Relaxed structures: GeSi11

One point defect at a time was put into GeSi11: Ge-on-Si antisite (site 4 of 5); Si vacancy (site 5 of 5); Li interstitial. The perfect cell has 36 atoms. Its lattice was held, and the atoms relaxed.

A neutral Ge-on-Si antisite (site 4 of 5) in GeSi11 (P31m), 36-atom cell, relaxed in r2SCAN:
{"group": "R3", "cell": {"a": 11.532, "c": 19.083}, "sites": [["Ge", "3a", 0, 0, 0.0216], ["Ge", "9b", 0.0001, 0.6668, 0.1453], ["Si", "3a", 0, 0, 0.1476], ["Si", "3a", 0, 0, 0.3547], ["Si", "3a", 0, 0, 0.479], ["Si", "3a", 0, 0, 0.6881], ["Si", "3a", 0, 0, 0.8125], ["Si", "9b", 0.0001, 0.3332, 0.1456], ["Si", "9b", 0.0004, 0.3335, 0.3547], ["Si", "9b", 0.0004, 0.6669, 0.3523], ["Si", "9b", 0.2204, 0.442, 0.6451], ["Si", "9b", 0.2204, 0.4456, 0.8551], ["Si", "9b", 0.2204, 0.4456, 0.5211], ["Si", "9b", 0.2206, 0.1079, 0.5214], ["Si", "9b", 0.2217, 0.4446, 0.9792], ["Si", "9b", 0.2218, 0.4448, 0.3123]]}

A neutral Ge-on-Si antisite (site 4 of 5) in GeSi11 (P31m), 36-atom cell, relaxed in PBEsol:
{"group": "R3", "cell": {"a": 11.511, "c": 19.029}, "sites": [["Ge", "3a", 0, 0, 0.0217], ["Ge", "9b", 0.0001, 0.6669, 0.1453], ["Si", "3a", 0, 0, 0.1478], ["Si", "3a", 0, 0, 0.3546], ["Si", "3a", 0, 0, 0.479], ["Si", "3a", 0, 0, 0.6881], ["Si", "3a", 0, 0, 0.8125], ["Si", "9b", 0.0001, 0.3335, 0.8123], ["Si", "9b", 0.0004, 0.3335, 0.3547], ["Si", "9b", 0.0004, 0.667, 0.3522], ["Si", "9b", 0.2203, 0.4456, 0.8552], ["Si", "9b", 0.2203, 0.4419, 0.645], ["Si", "9b", 0.2203, 0.4457, 0.5211], ["Si", "9b", 0.2205, 0.1078, 0.5214], ["Si", "9b", 0.2216, 0.4446, 0.9792], ["Si", "9b", 0.2218, 0.4449, 0.3124]]}

A neutral Si vacancy (site 5 of 5) in GeSi11 (P31m), 36-atom cell, relaxed in r2SCAN:
{"group": "R3m", "cell": {"a": 11.532, "c": 19.083}, "sites": [["Ge", "3a", 0, 0, 0.1289], ["Ge", "3a", 0, 0, 0.4789], ["Ge", "3a", 0, 0, 0.8139], ["Si", "3a", 0, 0, 0.3525], ["Si", "3a", 0, 0, 0.6876], ["Si", "9b", 0.2192, 0.1096, 0.1849], ["Si", "9b", 0.2206, 0.4412, 0.5243], ["Si", "9b", 0.2208, 0.4417, 0.1887], ["Si", "9b", 0.2214, 0.1107, 0.3106], ["Si", "9b", 0.2216, 0.4433, 0.6481], ["Si", "9b", 0.2219, 0.111, 0.646], ["Si", "18c", 0.0001, 0.3336, 0.4799], ["Si", "18c", 0.0002, 0.3352, 0.6887]]}

A neutral Si vacancy (site 5 of 5) in GeSi11 (P31m), 36-atom cell, relaxed in PBEsol:
{"group": "R3m", "cell": {"a": 11.511, "c": 19.029}, "sites": [["Ge", "3a", 0, 0, 0.122], ["Ge", "3a", 0, 0, 0.479], ["Ge", "3a", 0, 0, 0.8137], ["Si", "3a", 0, 0, 0.3524], ["Si", "3a", 0, 0, 0.6874], ["Si", "9b", 0.2131, 0.1066, 0.984], ["Si", "9b", 0.2174, 0.1087, 0.1838], ["Si", "9b", 0.2207, 0.4414, 0.1888], ["Si", "9b", 0.221, 0.1105, 0.31], ["Si", "9b", 0.2211, 0.4421, 0.5259], ["Si", "9b", 0.222, 0.111, 0.6461], ["Si", "18c", 0.0007, 0.3339, 0.4801], ["Si", "18c", 0.0012, 0.3359, 0.6884]]}

A neutral Li interstitial in GeSi11 (P31m), 36-atom cell, relaxed in r2SCAN:
37
Lattice="-3.3289 5.7659 6.3609 -3.3289 -5.7659 6.3609 6.6579 0 6.3609" pbc="T T T"
Si 0.057 0 0.345
Ge 0.063 0 2.81
Si -1.126 -1.961 3.584
Si 2.302 0 3.61
Si -1.126 1.961 3.584
Si -1.117 -1.928 5.956
Si 2.229 0 5.98
Si -1.117 1.928 5.956
Si -0.005 0 6.713
Si -0.004 -3.838 6.766
Si 3.3 -1.972 6.757
Si -3.327 -1.918 6.762
Si -3.327 1.918 6.762
Si 3.3 1.972 6.757
Si -0.004 3.838 6.766
Li 4.453 0 7.967
Si -0.005 -3.836 9.139
Si -3.329 -1.919 9.131
Ge -0.004 0 9.126
Si -3.329 1.919 9.131
Si -0.005 3.836 9.139
Si 3.301 -1.97 9.169
Si 3.301 1.97 9.169
Si -1.131 -1.948 9.939
Si -4.398 0 9.94
Si 2.245 0 9.943
Si -1.131 1.948 9.939
Si 2.18 -3.851 9.969
Si 2.18 3.851 9.969
Si 2.214 -3.835 12.34
Si -1.134 -1.898 12.305
Si -4.392 0 12.306
Si 2.232 0 12.315
Si -1.134 1.898 12.305
Si 2.214 3.835 12.34
Si 0.008 0 13.08
Ge 0.009 0 15.495

A neutral Li interstitial in GeSi11 (P31m), 36-atom cell, relaxed in PBEsol:
37
Lattice="-3.3229 5.7555 6.3431 -3.3229 -5.7555 6.3431 6.6458 0 6.3431" pbc="T T T"
Si 0.061 0 0.344
Ge 0.071 0 2.804
Si -1.125 -1.956 3.569
Si 2.307 0 3.606
Si -1.125 1.956 3.569
Si -1.115 -1.924 5.936
Si -1.115 1.924 5.936
Si 2.228 0 5.972
Si -0.006 -3.829 6.747
Si 3.291 -1.974 6.741
Si -3.32 -1.914 6.74
Si -0.006 0 6.689
Si -3.32 1.914 6.74
Si 3.291 1.974 6.741
Si -0.006 3.829 6.747
Li 4.443 0 7.946
Si -0.005 -3.828 9.113
Si 3.292 -1.971 9.146
Si -3.323 -1.917 9.103
Ge -0.004 0 9.098
Si -3.323 1.917 9.103
Si 3.292 1.971 9.146
Si -0.005 3.828 9.113
Si 2.173 -3.848 9.947
Si -1.131 -1.944 9.909
Si -4.387 0 9.91
Si 2.244 0 9.91
Si -1.131 1.944 9.909
Si 2.173 3.848 9.947
Si 2.208 -3.83 12.313
Si -1.135 -1.891 12.269
Si -4.379 0 12.27
Si 2.229 0 12.277
Si -1.135 1.891 12.269
Si 2.208 3.83 12.313
Si 0.01 0 13.04
Ge 0.011 0 15.452
